MoSnTe4 (P3m1)

MoSnTe4 was built from WSnSe4 (P3m1; itself made from SnS2 by substitution) by replacing Se by Te, then replacing W by Mo.

How was it computed?
VASP relaxed the cell in rVV10, with PBE PAW potentials (Mo_sv, Sn_d, Te), a 450 eV cutoff, Gaussian smearing of 0.1 eV. That geometry also served for r2SCAN (our DFT code).

Computing times, on virtual CPUs of a shared Intel Xeon (Granite Rapids) server
Method | k-points | One run
rVV10 (VASP) | 11×11×3 | not given
r2SCAN (our DFT code) | 11×11×3 | 1.8 min on 1 CPU
One run is the wall time to compute the 6-atom cell from scratch, at fixed geometry with those k-points, plus any analysis of its bands, orbitals and charges, which differs between methods.

A machine-learned potential finds that this structure, once disturbed, distorts and gains at least 93 meV per atom. Relaxed with rVV10 (our DFT code) in place of rVV10 (VASP), this cell has proportions that differ by 3%, so its geometry is uncertain. The density of states is a broadened average over interpolated bands, and can be 20% or more from the value at the Fermi level itself. The geometry comes from the rVV10 functional, which tends to make lattice constants too large, by up to about 3%.

Where are the atoms?
The crystal is trigonal (P3m1). Its primitive cell in fractional coordinates:
a, b, c = 3.88, 3.88, 13.841 Å; α, β, γ = 90°, 90°, 120°
Te 0.6667 0.3333 0.751
Te 0.3333 0.6667 0.2683
Te 0 0 0.9777
Te 0 0 0.5022
Sn 0.6667 0.3333 0.1239
Mo 0.3333 0.6667 0.6269

What does the calculation predict?
Property | rVV10 | r2SCAN
Formation energy (eV/atom) | 0.057 | n/a
Volume per atom (Å³) | 30.08 | n/a
Density of states at E_F (states/eV per atom) | 0.78 | 0.71

It has no band gap in rVV10, and the states at the Fermi level are mainly Te p and Mo d. In our DFT code, rVV10 gives a density of states at E_F of 0.71 states/eV per atom.

What is known of its stability?
In rVV10 it is unstable against its elements.